Relaxed structures: Fe2Pd8Au

The outermost plane of Pd on both faces of a (001) film of Fe2Pd8Au was replaced by Ni, Cu or Pt. The film has 22 atoms in its cell. They relaxed, at the in-plane lattice that an earlier step gave it.

A (001) film of Fe2Pd8Au, about 12 Å thick (on the ordered crystal's own axes), spin-polarized, relaxed in PBEsol:
22
Lattice="7.1697 -0.0001 0 -1.0497 3.7351 0 0 0 24.3896" pbc="T T F"
Pd 2.239 0.629 6.602
Fe 4.692 1.318 7.341
Pd 0.069 2.034 7.572
Pd 2.75 2.788 8.05
Pd 5.246 3.489 8.619
Au 1.67 0.469 9.247
Pd 4.272 1.2 9.789
Pd -0.437 1.892 10.436
Pd 2.253 2.648 10.88
Fe 4.751 3.35 11.316
Pd 1.142 0.321 11.965
Pd 3.911 1.099 12.425
Fe 6.422 1.805 13.073
Pd 1.751 2.507 13.51
Pd 4.44 3.263 13.954
Pd 0.782 0.22 14.601
Au 3.384 0.951 15.143
Pd 5.927 1.666 15.771
Pd 1.254 2.367 16.34
Pd 3.934 3.121 16.818
Fe 0.362 0.102 17.049
Pd 2.814 0.791 17.788

A (001) film of Fe2Pd8Au, about 12 Å thick (on the ordered crystal's own axes), spin-polarized, relaxed in r2SCAN:
22
Lattice="7.1697 -0.0001 0 -1.0497 3.7351 0 0 0 24.3896" pbc="T T F"
Pd 2.195 0.617 6.473
Fe 4.64 1.304 7.264
Pd 0.008 2.017 7.456
Pd 2.697 2.773 7.958
Pd 5.205 3.478 8.549
Au 1.622 0.456 9.18
Pd 4.221 1.186 9.73
Pd -0.479 1.88 10.422
Pd 2.221 2.639 10.857
Fe 4.716 3.34 11.275
Pd 1.122 0.315 11.971
Pd 3.931 1.105 12.418
Fe 6.457 1.815 13.114
Pd 1.783 2.516 13.532
Pd 4.482 3.275 13.967
Pd 0.832 0.234 14.66
Au 3.431 0.964 15.21
Pd 5.969 1.677 15.841
Pd 1.306 2.382 16.431
Pd 3.996 3.138 16.933
Fe 0.414 0.116 17.126
Pd 2.858 0.803 17.917

A (001) film of Fe2Pd8Au, about 12 Å thick (on the ordered crystal's own axes), with Ni for the outermost Pd, spin-polarized, relaxed in PBEsol:
22
Lattice="7.1697 -0.0001 0 -1.0497 3.7351 0 0 0 24.1868" pbc="T T F"
Ni 2.258 0.634 6.744
Fe 4.663 1.31 7.224
Pd 0.132 2.052 7.47
Pd 2.733 2.783 7.917
Pd 5.245 3.489 8.481
Au 1.655 0.465 9.178
Pd 4.263 1.198 9.669
Pd -0.45 1.889 10.338
Pd 2.248 2.647 10.779
Fe 4.746 3.349 11.198
Pd 1.131 0.318 11.878
Pd 3.922 1.102 12.309
Fe 6.427 1.806 12.989
Pd 1.756 2.509 13.408
Pd 4.454 3.267 13.849
Pd 0.79 0.222 14.518
Au 3.398 0.955 15.009
Pd 5.928 1.666 15.705
Pd 1.27 2.372 16.27
Pd 3.872 3.103 16.717
Fe 0.391 0.11 16.963
Ni 2.796 0.786 17.443

A (001) film of Fe2Pd8Au, about 12 Å thick (on the ordered crystal's own axes), with Ni for the outermost Pd, spin-polarized, relaxed in r2SCAN:
22
Lattice="7.1697 -0.0001 0 -1.0497 3.7351 0 0 0 24.1868" pbc="T T F"
Ni 2.081 0.585 6.618
Fe 4.696 1.32 7.156
Pd 0.057 2.031 7.341
Pd 2.681 2.769 7.752
Pd 5.203 3.477 8.438
Au 1.622 0.456 9.105
Pd 4.208 1.183 9.594
Pd -0.487 1.878 10.324
Pd 2.213 2.637 10.752
Fe 4.714 3.34 11.162
Pd 1.11 0.312 11.893
Pd 3.943 1.108 12.294
Fe 6.459 1.815 13.025
Pd 1.791 2.518 13.435
Pd 4.491 3.277 13.863
Pd 0.845 0.237 14.593
Au 3.431 0.964 15.082
Pd 5.97 1.678 15.749
Pd 1.322 2.387 16.435
Pd 3.947 3.124 16.846
Fe 0.357 0.1 17.03
Ni 2.972 0.835 17.569

A (001) film of Fe2Pd8Au, about 12 Å thick (on the ordered crystal's own axes), with Cu for the outermost Pd, spin-polarized, relaxed in PBEsol:
22
Lattice="7.1697 -0.0001 0 -1.0497 3.7351 0 0 0 24.1868" pbc="T T F"
Cu 2.191 0.616 6.679
Fe 4.761 1.338 7.251
Pd 0.113 2.047 7.479
Pd 2.749 2.788 7.87
Pd 5.252 3.491 8.513
Au 1.676 0.471 9.164
Pd 4.272 1.201 9.671
Pd -0.435 1.893 10.342
Pd 2.247 2.647 10.773
Fe 4.748 3.349 11.204
Pd 1.136 0.319 11.884
Pd 3.917 1.101 12.303
Fe 6.425 1.806 12.983
Pd 1.756 2.509 13.414
Pd 4.439 3.262 13.845
Pd 0.781 0.219 14.516
Au 3.377 0.949 15.023
Pd 5.922 1.664 15.673
Pd 1.255 2.368 16.317
Pd 3.89 3.108 16.708
Fe 0.292 0.082 16.936
Cu 2.863 0.804 17.508

A (001) film of Fe2Pd8Au, about 12 Å thick (on the ordered crystal's own axes), with Cu for the outermost Pd, spin-polarized, relaxed in r2SCAN:
22
Lattice="7.1697 -0.0001 0 -1.0497 3.7351 0 0 0 24.1868" pbc="T T F"
Cu 2.094 0.588 6.571
Fe 4.71 1.324 7.167
Pd 0.054 2.03 7.367
Pd 2.692 2.772 7.747
Pd 5.209 3.479 8.448
Au 1.633 0.459 9.102
Pd 4.223 1.187 9.605
Pd -0.475 1.882 10.328
Pd 2.217 2.638 10.749
Fe 4.717 3.341 11.164
Pd 1.116 0.314 11.894
Pd 3.937 1.106 12.293
Fe 6.457 1.814 13.023
Pd 1.787 2.517 13.438
Pd 4.478 3.274 13.859
Pd 0.83 0.233 14.582
Au 3.42 0.961 15.084
Pd 5.964 1.676 15.738
Pd 1.311 2.383 16.439
Pd 3.95 3.125 16.82
Fe 0.343 0.096 17.02
Cu 2.959 0.832 17.616

A (001) film of Fe2Pd8Au, about 12 Å thick (on the ordered crystal's own axes), with Pt for the outermost Pd, spin-polarized, relaxed in PBEsol:
22
Lattice="7.1697 -0.0001 0 -1.0497 3.7351 0 0 0 24.1868" pbc="T T F"
Pt 2.218 0.623 6.551
Fe 4.647 1.306 7.2
Pd 0.07 2.035 7.427
Pd 2.741 2.785 7.949
Pd 5.241 3.488 8.49
Au 1.645 0.462 9.184
Pd 4.27 1.2 9.671
Pd -0.448 1.889 10.341
Pd 2.253 2.648 10.78
Fe 4.748 3.349 11.199
Pd 1.134 0.319 11.877
Pd 3.92 1.102 12.31
Fe 6.425 1.806 12.988
Pd 1.751 2.507 13.406
Pd 4.451 3.266 13.846
Pd 0.783 0.22 14.516
Au 3.408 0.958 15.003
Pd 5.932 1.667 15.697
Pd 1.263 2.37 16.238
Pd 3.933 3.12 16.76
Fe 0.406 0.114 16.987
Pt 2.836 0.797 17.636

A (001) film of Fe2Pd8Au, about 12 Å thick (on the ordered crystal's own axes), with Pt for the outermost Pd, spin-polarized, relaxed in r2SCAN:
22
Lattice="7.1697 -0.0001 0 -1.0497 3.7351 0 0 0 24.1868" pbc="T T F"
Pt 2.174 0.611 6.425
Fe 4.585 1.289 7.12
Pd 0.002 2.016 7.306
Pd 2.682 2.769 7.864
Pd 5.195 3.475 8.417
Au 1.593 0.448 9.116
Pd 4.216 1.185 9.613
Pd -0.493 1.876 10.328
Pd 2.218 2.638 10.757
Fe 4.711 3.339 11.159
Pd 1.115 0.313 11.881
Pd 3.939 1.107 12.306
Fe 6.462 1.816 13.028
Pd 1.785 2.517 13.43
Pd 4.497 3.279 13.859
Pd 0.837 0.235 14.574
Au 3.46 0.972 15.071
Pd 5.978 1.68 15.77
Pd 1.321 2.386 16.323
Pd 4.001 3.14 16.881
Fe 0.468 0.131 17.067
Pt 2.88 0.809 17.762
